Relaxed structures: Ge3Si

Films of Ge3Si with (110) faces were cut to different thicknesses. Hydrogen caps every broken bond. The in-plane lattice was held at the bulk's, and all atoms relaxed.

Ge3Si (I-42d), relaxed in HSE06:
{"group": "I-42d", "cell": {"a": 5.617, "c": 11.232}, "sites": [["Ge", "4a", 0, 0, 0], ["Ge", "8d", 0.242, 0.25, 0.625], ["Si", "4b", 0, 0, 0.5]]}

Ge3Si (I-42d), relaxed in r2SCAN+D3(BJ):
{"group": "I-42d", "cell": {"a": 5.585, "c": 11.17}, "sites": [["Ge", "4a", 0, 0, 0], ["Ge", "8d", 0.2422, 0.25, 0.625], ["Si", "4b", 0, 0, 0.5]]}

The (110) surface of Ge3Si (I-42d), 4.0 Å film, hydrogen-capped, relaxed in HSE06:
16
Lattice="6.8719 0.0088 0 -2.2824 6.4818 0 0 0 17.5791" pbc="T T F"
H 2.99 0.293 6.554
H 6.176 0.458 6.607
H 5.315 3.571 6.584
H 1.597 3.783 6.568
Ge 2.256 0.811 7.804
Ge 2.309 3.242 7.822
Ge 4.597 4.08 7.848
Si -2.261 6.46 7.828
Ge 5.738 0.839 9.731
Si -1.12 3.219 9.751
Ge 1.115 4.052 9.775
Ge 1.168 6.483 9.758
H 6.456 0.33 10.995
H 2.738 0.542 11.011
H 1.849 3.534 11.025
H 5.035 3.699 10.972

The (110) surface of Ge3Si (I-42d), 4.0 Å film, hydrogen-capped, relaxed in PBEsol:
16
Lattice="6.8649 0 0 -2.2884 6.4723 0 0 0 17.5791" pbc="T T F"
H 2.993 0.287 6.552
H 6.163 0.451 6.599
H 5.307 3.552 6.583
H 1.588 3.778 6.567
Ge 2.253 0.807 7.808
Ge 2.303 3.233 7.828
Si -2.267 6.449 7.831
Ge 4.586 4.065 7.854
Ge 5.731 0.829 9.725
Si -1.123 3.213 9.748
Ge 1.108 4.043 9.771
Ge 1.159 6.469 9.751
H 6.451 0.316 10.996
H 2.732 0.542 11.012
H 1.849 3.524 11.028
H 5.019 3.687 10.98

The (110) surface of Ge3Si (I-42d), 4.0 Å film, hydrogen-capped, relaxed in r2SCAN:
16
Lattice="6.8683 0.0002 0 -2.2894 6.4755 0 0 0 17.5791" pbc="T T F"
H 2.987 0.297 6.561
H 6.175 0.446 6.607
H 5.3 3.558 6.593
H 1.598 3.773 6.576
Ge 2.253 0.809 7.809
Ge 2.305 3.234 7.829
Si -2.268 6.452 7.829
Ge 4.588 4.068 7.855
Ge 5.733 0.83 9.724
Si -1.123 3.215 9.75
Ge 1.108 4.047 9.771
Ge 1.16 6.472 9.751
H 6.445 0.32 10.986
H 2.743 0.535 11.004
H 1.842 3.534 11.018
H 5.03 3.683 10.973

The (110) surface of Ge3Si (I-42d), 4.0 Å film, hydrogen-capped, relaxed in r2SCAN+D3(BJ):
16
Lattice="6.8385 0.001 0 -2.2786 6.4477 0 0 0 17.5791" pbc="T T F"
H 2.988 0.286 6.563
H 6.134 0.454 6.609
H 5.291 3.533 6.595
H 1.578 3.767 6.578
Ge 2.247 0.803 7.804
Ge 2.292 3.224 7.824
Si -2.261 6.427 7.825
Ge 4.573 4.048 7.85
Ge 5.712 0.824 9.729
Ge 3.431 0 9.755
Si -1.122 3.203 9.755
Ge 1.108 4.027 9.775
H 6.431 0.309 10.984
H 2.717 0.543 11.001
H 1.849 3.51 11.016
H 4.994 3.678 10.97

The (110) surface of Ge3Si (I-42d), 7.9 Å film, hydrogen-capped, relaxed in HSE06:
24
Lattice="6.8719 0.0088 0 -2.2824 6.4818 0 0 0 21.5425" pbc="T T F"
H 2.992 0.277 6.552
H 6.167 0.464 6.599
H 5.326 3.577 6.586
H 1.59 3.787 6.575
Ge 2.253 0.804 7.798
Ge 2.313 3.238 7.821
Ge 4.601 4.086 7.848
Si -2.271 6.469 7.823
Ge 3.434 0.004 9.783
Ge 5.742 0.841 9.752
Si -1.135 3.238 9.783
Ge 1.139 4.029 9.812
Ge 4.574 4.033 11.73
Ge 6.87 0.009 11.76
Ge 2.306 0.837 11.79
Si 2.301 3.242 11.76
Ge 5.689 0.808 13.744
Ge -1.123 3.233 13.722
Ge 1.165 4.082 13.694
Si 1.165 6.473 13.719
H 2.731 0.46 14.943
H 6.428 0.281 14.99
H 1.89 3.573 14.956
H 5.026 3.792 14.967

The (110) surface of Ge3Si (I-42d), 7.9 Å film, hydrogen-capped, relaxed in PBEsol:
24
Lattice="6.8649 0 0 -2.2884 6.4723 0 0 0 21.5425" pbc="T T F"
H 2.997 0.269 6.558
H 6.153 0.459 6.597
H 5.32 3.559 6.589
H 1.579 3.784 6.581
Ge 2.25 0.8 7.809
Ge 2.308 3.228 7.833
Si -2.277 6.459 7.832
Ge 4.591 4.072 7.859
Ge 3.43 0 9.788
Ge 5.735 0.833 9.755
Si -1.138 3.233 9.786
Ge 1.133 4.019 9.817
Ge 4.565 4.02 11.725
Ge 6.863 0 11.755
Ge 2.302 0.833 11.787
Si 2.295 3.233 11.757
Ge 5.682 0.8 13.733
Ge -1.125 3.228 13.709
Ge 1.159 4.072 13.684
Si 1.155 6.459 13.711
H 2.72 0.459 14.946
H 6.43 0.269 14.985
H 1.887 3.559 14.954
H 5.011 3.784 14.962

The (110) surface of Ge3Si (I-42d), 7.9 Å film, hydrogen-capped, relaxed in r2SCAN:
24
Lattice="6.8683 0.0002 0 -2.2894 6.4755 0 0 0 21.5425" pbc="T T F"
H 2.989 0.279 6.566
H 6.166 0.454 6.604
H 5.311 3.566 6.596
H 1.59 3.776 6.587
Ge 2.251 0.801 7.81
Ge 2.309 3.23 7.832
Si -2.278 6.462 7.83
Ge 4.592 4.075 7.857
Ge 5.738 0.833 9.754
Si -1.138 3.234 9.785
Ge 1.133 4.022 9.815
Ge 1.144 6.475 9.787
Ge 4.567 4.022 11.727
Ge 2.303 0.833 11.788
Si 2.296 3.234 11.758
Ge 4.578 6.475 11.756
Ge 5.685 0.801 13.733
Ge -1.125 3.23 13.71
Ge 1.158 4.075 13.685
Si 1.156 6.462 13.712
H 2.732 0.454 14.938
H 1.877 3.566 14.947
H 6.423 0.279 14.977
H 5.024 3.776 14.956

The (110) surface of Ge3Si (I-42d), 7.9 Å film, hydrogen-capped, relaxed in r2SCAN+D3(BJ):
24
Lattice="6.8385 0.001 0 -2.2786 6.4477 0 0 0 21.5425" pbc="T T F"
H 2.989 0.269 6.572
H 6.126 0.462 6.61
H 5.301 3.542 6.602
H 1.571 3.77 6.593
Ge 2.244 0.796 7.809
Ge 2.297 3.219 7.832
Si -2.27 6.436 7.83
Ge 4.576 4.056 7.857
Ge 3.417 0.001 9.788
Ge 5.714 0.829 9.756
Si -1.133 3.221 9.786
Ge 1.13 4.005 9.817
Ge 4.549 4.005 11.726
Ge 6.836 0.001 11.755
Ge 2.295 0.828 11.786
Si 2.286 3.222 11.756
Ge 5.663 0.796 13.733
Ge -1.123 3.218 13.711
Ge 1.157 4.055 13.686
Si 1.149 6.437 13.713
H 2.707 0.461 14.932
H 1.882 3.542 14.941
H 4.99 3.77 14.949
H 6.409 0.27 14.971

The (110) surface of Ge3Si (I-42d), 11.9 Å film, hydrogen-capped, relaxed in HSE06:
32
Lattice="6.8719 0.0088 0 -2.2824 6.4818 0 0 0 25.5059" pbc="T T F"
H 2.992 0.279 6.548
H 6.167 0.463 6.598
H 5.325 3.576 6.583
H 1.59 3.788 6.57
Ge 2.254 0.805 7.794
Ge 2.312 3.239 7.817
Ge 4.599 4.085 7.846
Si -2.269 6.468 7.821
Ge 5.742 0.841 9.75
Ge 3.435 0.005 9.779
Si -1.135 3.236 9.779
Ge 1.135 4.031 9.807
Ge 4.57 4.031 11.728
Ge 2.31 0.84 11.792
Si 2.295 3.246 11.759
Ge -2.281 6.479 11.76
Si 3.436 0.006 13.747
Ge -1.14 3.238 13.746
Ge 1.169 4.081 13.714
Ge 5.712 0.79 13.778
Ge 2.276 0.79 15.699
Ge 2.294 3.246 15.727
Si -2.276 6.477 15.727
Ge 4.601 4.082 15.756
Ge 5.741 0.845 17.66
Si -1.128 3.227 17.685
Ge 1.112 4.046 17.712
Ge 1.17 6.48 17.689
H 6.466 0.335 18.922
H 2.731 0.547 18.936
H 5.026 3.704 18.908
H 1.851 3.52 18.958

The (110) surface of Ge3Si (I-42d), 11.9 Å film, hydrogen-capped, relaxed in PBEsol:
32
Lattice="6.8649 0 0 -2.2884 6.4723 0 0 0 25.5059" pbc="T T F"
H 2.996 0.272 6.558
H 6.153 0.457 6.601
H 5.318 3.558 6.593
H 1.579 3.785 6.581
Ge 2.25 0.801 7.811
Ge 2.306 3.23 7.835
Si -2.276 6.458 7.836
Ge 4.59 4.072 7.863
Ge 3.432 0.001 9.788
Ge 5.735 0.832 9.758
Si -1.138 3.231 9.788
Ge 1.128 4.022 9.817
Ge 4.56 4.017 11.73
Ge 2.307 0.836 11.794
Si 2.289 3.237 11.762
Ge -2.287 6.469 11.762
Si 3.433 0.001 13.744
Ge -1.142 3.233 13.744
Ge 1.163 4.072 13.712
Ge 5.705 0.78 13.776
Ge 2.273 0.786 15.689
Ge 2.288 3.237 15.718
Ge 4.591 4.068 15.748
Si -2.282 6.467 15.718
Ge 5.734 0.835 17.643
Si -1.131 3.221 17.67
Ge 1.106 4.037 17.695
Ge 1.162 6.466 17.671
H 6.462 0.322 18.913
H 2.723 0.549 18.925
H 1.852 3.508 18.948
H 5.008 3.693 18.905

The (110) surface of Ge3Si (I-42d), 11.9 Å film, hydrogen-capped, relaxed in r2SCAN:
32
Lattice="6.8683 0.0002 0 -2.2894 6.4755 0 0 0 25.5059" pbc="T T F"
H 2.988 0.282 6.564
H 6.166 0.453 6.607
H 5.31 3.565 6.598
H 1.59 3.777 6.586
Ge 2.251 0.803 7.809
Ge 2.307 3.231 7.832
Si -2.276 6.461 7.832
Ge 4.591 4.074 7.86
Ge 3.434 0.001 9.785
Ge 5.738 0.832 9.756
Si -1.138 3.232 9.786
Ge 1.129 4.025 9.814
Ge 4.563 4.019 11.731
Ge 2.308 0.835 11.793
Si 2.29 3.239 11.761
Ge -2.287 6.473 11.761
Si 3.435 0.001 13.744
Ge -1.143 3.235 13.744
Ge 1.163 4.073 13.713
Ge 5.708 0.782 13.775
Ge 2.274 0.787 15.692
Ge 2.29 3.238 15.721
Si -2.283 6.47 15.72
Ge 4.593 4.07 15.75
Ge 5.736 0.836 17.646
Si -1.132 3.223 17.673
Ge 1.106 4.04 17.697
Ge 1.163 6.469 17.674
H 6.454 0.327 18.908
H 2.735 0.539 18.92
H 1.843 3.519 18.942
H 5.021 3.69 18.899

The (110) surface of Ge3Si (I-42d), 11.9 Å film, hydrogen-capped, relaxed in r2SCAN+D3(BJ):
32
Lattice="6.8385 0.001 0 -2.2786 6.4477 0 0 0 25.5059" pbc="T T F"
H 2.988 0.272 6.577
H 6.126 0.46 6.62
H 5.3 3.541 6.611
H 1.571 3.771 6.599
Ge 2.244 0.798 7.816
Ge 2.295 3.22 7.839
Si -2.269 6.435 7.839
Ge 4.575 4.055 7.866
Ge 3.418 0.002 9.793
Ge 5.714 0.828 9.765
Si -1.133 3.219 9.794
Ge 1.126 4.008 9.823
Ge 4.545 4.003 11.735
Ge 2.298 0.832 11.796
Si 2.281 3.226 11.765
Ge -2.277 6.445 11.765
Si 3.42 0.002 13.741
Ge -1.138 3.221 13.741
Ge 1.159 4.056 13.71
Ge 5.684 0.779 13.771
Ge 2.266 0.784 15.683
Ge 2.279 3.226 15.712
Ge 4.575 4.052 15.741
Si -2.273 6.443 15.712
Ge 5.714 0.831 17.639
Si -1.13 3.211 17.667
Ge 1.105 4.021 17.69
Ge 1.155 6.444 17.667
H 6.439 0.317 18.895
H 2.71 0.547 18.907
H 1.849 3.496 18.929
H 4.987 3.684 18.886

The (110) surface of Ge3Si (I-42d), 15.9 Å film, hydrogen-capped, relaxed in HSE06:
40
Lattice="6.8719 0.0088 0 -2.2824 6.4818 0 0 0 29.4693" pbc="T T F"
H 2.992 0.279 6.544
H 6.167 0.464 6.593
H 5.325 3.577 6.58
H 1.589 3.789 6.567
Ge 2.253 0.805 7.791
Ge 2.312 3.239 7.814
Ge 4.599 4.086 7.842
Si -2.27 6.468 7.817
Ge 5.742 0.842 9.746
Ge 3.435 0.005 9.776
Si -1.135 3.236 9.775
Ge 1.135 4.031 9.805
Ge 4.57 4.032 11.725
Ge 2.309 0.84 11.789
Si 2.296 3.246 11.757
Ge -2.282 6.48 11.757
Ge -1.138 3.239 13.742
Ge 1.169 4.08 13.711
Si 1.154 6.485 13.743
Ge 5.709 0.792 13.773
Ge 2.273 0.787 15.696
Ge 2.298 3.244 15.727
Si -2.282 6.481 15.727
Ge 4.605 4.085 15.758
Ge 5.745 0.844 17.681
Si -1.14 3.241 17.713
Ge 1.134 4.027 17.744
Ge 1.154 6.484 17.713
Ge 6.871 0.009 19.694
Ge 2.306 0.837 19.723
Si 2.301 3.241 19.694
Ge 4.571 4.036 19.665
Ge 1.163 4.082 21.628
Ge 5.689 0.81 21.679
Ge -1.124 3.234 21.656
Si 1.166 6.472 21.652
H 6.428 0.283 22.925
H 2.731 0.459 22.876
H 1.889 3.572 22.89
H 5.025 3.793 22.902

The (110) surface of Ge3Si (I-42d), 15.9 Å film, hydrogen-capped, relaxed in PBEsol:
40
Lattice="6.8649 0 0 -2.2884 6.4723 0 0 0 29.4693" pbc="T T F"
H 2.996 0.271 6.561
H 6.152 0.458 6.603
H 5.318 3.558 6.594
H 1.579 3.785 6.584
Ge 2.249 0.801 7.813
Ge 2.306 3.229 7.837
Si -2.276 6.458 7.838
Ge 4.59 4.072 7.864
Ge 3.431 0.001 9.791
Ge 5.734 0.833 9.76
Si -1.137 3.231 9.79
Ge 1.129 4.022 9.82
Ge 4.56 4.018 11.732
Ge 2.306 0.836 11.798
Si 2.29 3.236 11.765
Ge -2.288 6.47 11.765
Ge -1.141 3.234 13.744
Ge 1.163 4.072 13.714
Si 1.145 6.471 13.746
Ge 5.701 0.783 13.776
Ge 2.269 0.783 15.693
Ge 2.292 3.234 15.725
Si -2.287 6.471 15.724
Ge 4.596 4.072 15.755
Ge 5.738 0.836 17.672
Si -1.142 3.236 17.704
Ge 1.128 4.018 17.737
Ge 1.145 6.47 17.705
Ge 4.561 4.022 19.649
Ge 6.864 0.001 19.678
Ge 2.302 0.833 19.709
Si 2.295 3.231 19.68
Ge -1.126 3.229 21.632
Ge 1.157 4.072 21.605
Si 1.156 6.458 21.632
Ge 5.682 0.801 21.656
H 6.429 0.271 22.909
H 2.72 0.458 22.867
H 1.886 3.558 22.875
H 5.011 3.785 22.885

The (110) surface of Ge3Si (I-42d), 15.9 Å film, hydrogen-capped, relaxed in r2SCAN:
40
Lattice="6.8683 0.0002 0 -2.2894 6.4755 0 0 0 29.4693" pbc="T T F"
H 2.988 0.281 6.565
H 6.166 0.453 6.607
H 5.31 3.566 6.598
H 1.589 3.777 6.587
Ge 2.25 0.802 7.81
Ge 2.307 3.231 7.833
Si -2.277 6.461 7.833
Ge 4.591 4.074 7.86
Ge 3.434 0 9.787
Ge 5.737 0.833 9.756
Si -1.138 3.233 9.786
Ge 1.13 4.025 9.816
Ge 4.563 4.02 11.731
Ge 2.307 0.835 11.794
Si 2.291 3.238 11.763
Ge -2.288 6.473 11.762
Ge -1.141 3.236 13.744
Ge 1.164 4.073 13.714
Si 1.146 6.474 13.745
Ge 5.705 0.784 13.774
Ge 2.271 0.784 15.695
Ge 2.293 3.236 15.725
Si -2.288 6.474 15.724
Ge 4.598 4.073 15.755
Ge 5.741 0.835 17.675
Si -1.143 3.238 17.706
Ge 1.129 4.02 17.738
Ge 1.146 6.474 17.707
Ge 0 0 19.683
Ge 2.303 0.833 19.713
Si 2.296 3.233 19.683
Ge 4.564 4.025 19.654
Ge -1.127 3.231 21.636
Ge 1.157 4.074 21.61
Si 1.157 6.462 21.637
Ge 5.684 0.803 21.659
H 6.422 0.281 22.904
H 2.731 0.453 22.862
H 1.876 3.566 22.871
H 5.024 3.777 22.883

The (110) surface of Ge3Si (I-42d), 15.9 Å film, hydrogen-capped, relaxed in r2SCAN+D3(BJ):
40
Lattice="6.8385 0.001 0 -2.2786 6.4477 0 0 0 29.4693" pbc="T T F"
H 2.988 0.272 6.586
H 6.126 0.461 6.627
H 5.299 3.542 6.618
H 1.571 3.771 6.608
Ge 2.243 0.797 7.824
Ge 2.295 3.22 7.847
Si -2.27 6.436 7.847
Ge 4.575 4.055 7.874
Ge 3.417 0.002 9.803
Ge 5.713 0.829 9.773
Si -1.133 3.219 9.802
Ge 1.127 4.007 9.832
Ge 4.545 4.004 11.743
Ge 2.297 0.832 11.805
Si 2.282 3.225 11.774
Ge -2.278 6.446 11.773
Ge -1.136 3.222 13.748
Ge 1.159 4.055 13.718
Si 1.142 6.447 13.749
Ge 5.681 0.781 13.778
Ge 2.261 0.781 15.692
Ge 2.283 3.223 15.722
Si -2.278 6.447 15.721
Ge 4.578 4.056 15.751
Ge 5.716 0.832 17.664
Si -1.137 3.224 17.695
Ge 1.125 4.003 17.727
Ge 1.141 6.446 17.696
Ge 4.546 4.008 19.638
Ge 6.837 0.002 19.667
Ge 2.294 0.828 19.697
Si 2.286 3.22 19.667
Ge 5.663 0.798 21.645
Ge -1.124 3.219 21.622
Ge 1.155 4.055 21.595
Si 1.149 6.436 21.623
H 2.707 0.46 22.842
H 6.407 0.272 22.883
H 1.88 3.541 22.851
H 4.99 3.771 22.862
